Computed properties of BaSr2Ti3O9 (P3m1)

This crystal was derived from BaTiO3 (R3m) by replacing 66.7% of the Ba by Sr in an ordered pattern.

PBE: plane-wave DFT (GPAW), gave the structure
r2SCANh: hybrid DFT (VASP), at the PBE geometry
MACE-MPA-0: machine-learned potential, relaxed for itself
TPSS: meta-GGA DFT (Quantum ESPRESSO), at the PBE geometry

Computing times, on virtual CPUs of a shared server
Method | k-points | One run
PBE (GPAW) | 5×5×4 | 4 min on 4 CPUs
TPSS (Quantum ESPRESSO) | 5×5×4 | not given
r2SCANh (VASP) | 3×3×2 | not given
MACE-MPA-0 | n/a | under 1 s on 1 CPU
One run is the wall time to compute the 15-atom cell from scratch, at fixed geometry with those k-points, plus any analysis of its bands, orbitals and charges, which differs between methods.

Property | Method and value
Band gap (eV) | PBE gives 2.25, r2SCANh gives 3.40, TPSS gives 2.43
Formation energy (eV/atom) | PBE gives −3.098, MACE-MPA-0 gives −3.270
Volume per atom (Å³) | PBE gives 12.69, MACE-MPA-0 gives 12.73
Bulk modulus (GPa) | MACE-MPA-0 gives 121
Harmonic-mean electron mass (m_e) | PBE gives 0.971
Harmonic-mean hole mass (m_e) | PBE gives 1.35

In PBE the gap is indirect; the valence edge is mainly O p; the conduction edge is mainly Ti d. Local-orbital PBEsol in the program CP2K disagrees on the harmonic-mean electron mass, giving 0.682 m_e.

At 0 K, MACE-MPA-0 finds no imaginary vibration at the zone centre. Its PBE energy of mixing from BaTiO3 and SrTiO3 in the R3m structure is +6 meV/atom.

Trigonal, P3m1 (No. 156), with a = 5.634 Å, c = 6.926 Å
O 3d (0.1669, 0.3338, 0.649), 3d (0.3380, 0.1690, 0.323), 3d (0.0013, 0.5006, 0.985)
Ti 1a (0, 0, 0.509), 1c (2/3, 1/3, 0.179), 1b (1/3, 2/3, 0.843)
Ba 1a (0, 0, 0.999)
Sr 1c (2/3, 1/3, 0.671), 1b (1/3, 2/3, 0.343)

Ti has 6 O at 1.89 to 2.12 Å.